Relaxed structures: GeTi3O8

Biaxial strain was applied to GeTi3O8 in the (0001) plane. Positive strain is tensile. Indices refer to the conventional cell of the ordered crystal (R3m). The atoms and the rest of the lattice relaxed, so that the only stress is the imposed one.

GeTi3O8 (R3m), relaxed in LDA (CP2K):
{"group": "R3m", "cell": {"a": 5.767, "c": 28.371}, "sites": [["Ge", "3a", 0, 0, 0.3757], ["O", "3a", 0, 0, 0.3153], ["O", "3a", 0, 0, 0.8107], ["O", "9b", 0.008, 0.504, 0.0619], ["O", "9b", 0.1669, 0.3338, 0.8962], ["Ti", "3a", 0, 0, 0.2524], ["Ti", "3a", 0, 0, 0.7478], ["Ti", "3a", 0, 0, 0.8739]]}

GeTi3O8 (R3m), +1.2% biaxial strain in the (0001) plane, relaxed in PBEsol (VASP):
{"group": "R3m", "cell": {"a": 5.897, "c": 28.229}, "sites": [["Ge", "3a", 0, 0, 0.3764], ["O", "3a", 0, 0, 0.3147], ["O", "3a", 0, 0, 0.8108], ["O", "9b", 0.0069, 0.5035, 0.0621], ["O", "9b", 0.1668, 0.3336, 0.8961], ["Ti", "3a", 0, 0, 0.2511], ["Ti", "3a", 0, 0, 0.7473], ["Ti", "3a", 0, 0, 0.875]]}

GeTi3O8 (R3m), +1.2% biaxial strain in the (0001) plane, relaxed in LDA (CP2K):
{"group": "R3m", "cell": {"a": 5.836, "c": 27.949}, "sites": [["Ge", "3a", 0, 0, 0.3765], ["O", "3a", 0, 0, 0.3151], ["O", "3a", 0, 0, 0.8106], ["O", "9b", 0.0085, 0.5042, 0.0621], ["O", "9b", 0.1668, 0.3336, 0.8962], ["Ti", "3a", 0, 0, 0.2514], ["Ti", "3a", 0, 0, 0.7469], ["Ti", "3a", 0, 0, 0.8748]]}

GeTi3O8 (R3m), +2.4% biaxial strain in the (0001) plane, relaxed in PBEsol (VASP):
{"group": "R3m", "cell": {"a": 5.967, "c": 27.818}, "sites": [["Ge", "3a", 0, 0, 0.3773], ["O", "3a", 0, 0, 0.3145], ["O", "3a", 0, 0, 0.8108], ["O", "9b", 0.0073, 0.5037, 0.0623], ["O", "9b", 0.1667, 0.3334, 0.8961], ["Ti", "3a", 0, 0, 0.2502], ["Ti", "3a", 0, 0, 0.7464], ["Ti", "3a", 0, 0, 0.8759]]}

GeTi3O8 (R3m), +2.4% biaxial strain in the (0001) plane, relaxed in LDA (CP2K):
{"group": "R3m", "cell": {"a": 5.906, "c": 27.532}, "sites": [["Ge", "3a", 0, 0, 0.3774], ["O", "3a", 0, 0, 0.3149], ["O", "3a", 0, 0, 0.8105], ["O", "9b", 0.0089, 0.5044, 0.0623], ["O", "9b", 0.1667, 0.3335, 0.8961], ["Ti", "3a", 0, 0, 0.2504], ["Ti", "3a", 0, 0, 0.7461], ["Ti", "3a", 0, 0, 0.8757]]}

GeTi3O8 (R3m), +3.6% biaxial strain in the (0001) plane, relaxed in PBEsol (VASP):
{"group": "R3m", "cell": {"a": 6.037, "c": 27.417}, "sites": [["Ge", "3a", 0, 0, 0.6219], ["O", "3a", 0, 0, 0.1893], ["O", "3a", 0, 0, 0.6857], ["O", "9b", 0.1667, 0.3335, 0.7707], ["O", "9b", 0.1705, 0.341, 0.2709], ["Ti", "3a", 0, 0, 0.1232], ["Ti", "3a", 0, 0, 0.2543], ["Ti", "3a", 0, 0, 0.7508]]}

GeTi3O8 (R3m), +3.6% biaxial strain in the (0001) plane, relaxed in LDA (CP2K):
{"group": "R3m", "cell": {"a": 5.975, "c": 27.124}, "sites": [["Ge", "3a", 0, 0, 0.6218], ["O", "3a", 0, 0, 0.1895], ["O", "3a", 0, 0, 0.6853], ["O", "9b", 0.1667, 0.3334, 0.7706], ["O", "9b", 0.1713, 0.3425, 0.2709], ["Ti", "3a", 0, 0, 0.1233], ["Ti", "3a", 0, 0, 0.2547], ["Ti", "3a", 0, 0, 0.7506]]}

GeTi3O8 (R3m), +3.6% biaxial strain in the (0001) plane, other dimensions held, relaxed in PBEsol (VASP):
{"group": "R3m", "cell": {"a": 6.037, "c": 28.647}, "sites": [["Ge", "3a", 0, 0, 0.6235], ["O", "3a", 0, 0, 0.1891], ["O", "3a", 0, 0, 0.6856], ["O", "9b", 0.0001, 0.5, 0.4372], ["O", "9b", 0.1701, 0.3401, 0.2713], ["Ti", "3a", 0, 0, 0.1246], ["Ti", "3a", 0, 0, 0.2527], ["Ti", "3a", 0, 0, 0.7492]]}

GeTi3O8 (R3m), +3.6% biaxial strain in the (0001) plane, other dimensions held, relaxed in LDA (CP2K):
{"group": "R3m", "cell": {"a": 5.975, "c": 28.371}, "sites": [["Ge", "3a", 0, 0, 0.6235], ["O", "3a", 0, 0, 0.1893], ["O", "3a", 0, 0, 0.6852], ["O", "9b", 0.0001, 0.5001, 0.4371], ["O", "9b", 0.1707, 0.3415, 0.2713], ["Ti", "3a", 0, 0, 0.1247], ["Ti", "3a", 0, 0, 0.253], ["Ti", "3a", 0, 0, 0.749]]}
